Relaxed structures: InCrO2

In InCrO2, every In atom was replaced by Li or Na. Each began in the structure of InCrO2, and the atoms and the lattice relaxed within its symmetry.

InCrO2 (C2/m), spin-polarized, relaxed in PBEsol (VASP):
{"group": "C2/m", "cell": {"a": 5.069, "b": 2.99, "c": 6.754, "beta": 103.96}, "sites": [["Cr", "2d", 0, 0.5, 0.5], ["In", "2a", 0, 0, 0], ["O", "4i", 0.1134, 0, 0.3459]]}

LiCrO2 (C2/m), spin-polarized, relaxed in PBEsol (VASP):
{"group": "C2/m", "cell": {"a": 4.854, "b": 2.905, "c": 5.076, "beta": 108.77}, "sites": [["Cr", "2d", 0, 0.5, 0.5], ["Li", "2a", 0, 0, 0], ["O", "4i", 0.2378, 0, 0.7296]]}

NaCrO2 (C2/m), spin-polarized, relaxed in PBEsol (VASP):
{"group": "C2/m", "cell": {"a": 5.045, "b": 2.981, "c": 5.594, "beta": 108.07}, "sites": [["Cr", "2d", 0, 0.5, 0.5], ["Na", "2a", 0, 0, 0], ["O", "4i", 0.2311, 0, 0.6987]]}

NaCrO2 (C2/m), held on the lattice of InCrO2, spin-polarized, relaxed in PBEsol (VASP):
{"group": "C2/m", "cell": {"a": 5.069, "b": 2.99, "c": 6.754, "beta": 103.96}, "sites": [["Cr", "2d", 0, 0.5, 0.5], ["Na", "2a", 0, 0, 0], ["O", "4i", 0.1118, 0, 0.3408]]}
